Relaxed structures: Al3InN4

Biaxial strain was applied to Al3InN4 in the (0001) plane. Positive strain is tensile. Indices refer to the conventional cell of the ordered crystal (P63mc). The atoms and the rest of the lattice relaxed, so that the only stress is the imposed one.

Al3InN4 (P63mc), +1% biaxial strain in the (0001) plane, relaxed in PBEsol (VASP):
{"group": "P6_3mc", "cell": {"a": 6.482, "c": 5.16}, "sites": [["Al", "6c", 0.1625, 0.3251, 0.4998], ["In", "2b", "1/3", "2/3", 0.9971], ["N", "2b", "1/3", "2/3", 0.4199], ["N", "6c", 0.1535, 0.3071, 0.8679]]}

Al3InN4 (P63mc), +2% biaxial strain in the (0001) plane, relaxed in PBEsol (VASP):
{"group": "P6_3mc", "cell": {"a": 6.546, "c": 5.128}, "sites": [["Al", "6c", 0.1624, 0.3248, 0.4989], ["In", "2b", "1/3", "2/3", 0.9939], ["N", "2b", "1/3", "2/3", 0.4207], ["N", "6c", 0.1535, 0.307, 0.8696]]}

Al3InN4 (P63mc), +3% biaxial strain in the (0001) plane, relaxed in PBEsol (VASP):
{"group": "P6_3mc", "cell": {"a": 6.61, "c": 5.094}, "sites": [["Al", "6c", 0.1622, 0.3245, 0.4979], ["In", "2b", "1/3", "2/3", 0.9906], ["N", "2b", "1/3", "2/3", 0.4215], ["N", "6c", 0.1534, 0.3069, 0.8714]]}

Al3InN4 (P63mc), +3% biaxial strain in the (0001) plane, other dimensions held, relaxed in PBEsol (VASP):
{"group": "P6_3mc", "cell": {"a": 6.61, "c": 5.191}, "sites": [["Al", "6c", 0.1622, 0.3244, 0.4995], ["In", "2b", "1/3", "2/3", 0.9939], ["N", "2b", "1/3", "2/3", 0.4197], ["N", "6c", 0.1535, 0.3069, 0.8693]]}
